Relaxed structures: Hf2ZrC3

Biaxial strain was applied to Hf2ZrC3 in the (001) plane. Positive strain is tensile. The atoms and the rest of the lattice relaxed, so that the only stress is the imposed one.

Hf2ZrC3 (Cmcm), -0.8% biaxial strain in the (001) plane, relaxed in PBE (GPAW):
{"group": "Cmcm", "cell": {"a": 4.635, "b": 13.905, "c": 4.688}, "sites": [["C", "4c", 0, 0.0833, 0.75], ["C", "4c", 0, 0.2494, 0.25], ["C", "4c", 0, 0.4161, 0.75], ["Hf", "4c", 0, 0.0834, 0.25], ["Hf", "4c", 0, 0.2499, 0.75], ["Zr", "4c", 0, 0.4165, 0.25]]}

Hf2ZrC3 (Cmcm), -1.6% biaxial strain in the (001) plane, relaxed in PBE (GPAW):
{"group": "Cmcm", "cell": {"a": 4.597, "b": 13.793, "c": 4.704}, "sites": [["C", "4c", 0, 0.0839, 0.75], ["C", "4c", 0, 0.2506, 0.25], ["C", "4c", 0, 0.4167, 0.75], ["Hf", "4c", 0, 0.2501, 0.75], ["Hf", "4c", 0, 0.4166, 0.25], ["Zr", "4c", 0, 0.0835, 0.25]]}

Hf2ZrC3 (Cmcm), -2.4% biaxial strain in the (001) plane, relaxed in PBE (GPAW) (doubtful):
{"group": "Cmcm", "cell": {"a": 4.56, "b": 13.681, "c": 4.72}, "sites": [["C", "4c", 0, 0.0839, 0.75], ["C", "4c", 0, 0.2506, 0.25], ["C", "4c", 0, 0.4167, 0.75], ["Hf", "4c", 0, 0.2501, 0.75], ["Hf", "4c", 0, 0.4166, 0.25], ["Zr", "4c", 0, 0.0835, 0.25]]}

Hf2ZrC3 (Cmcm), -2.4% biaxial strain in the (001) plane, other dimensions held, relaxed in PBE (GPAW):
{"group": "Cmcm", "cell": {"a": 4.56, "b": 13.681, "c": 4.673}, "sites": [["C", "4c", 0, 0.0839, 0.75], ["C", "4c", 0, 0.2506, 0.25], ["C", "4c", 0, 0.4167, 0.75], ["Hf", "4c", 0, 0.2501, 0.75], ["Hf", "4c", 0, 0.4166, 0.25], ["Zr", "4c", 0, 0.0835, 0.25]]}
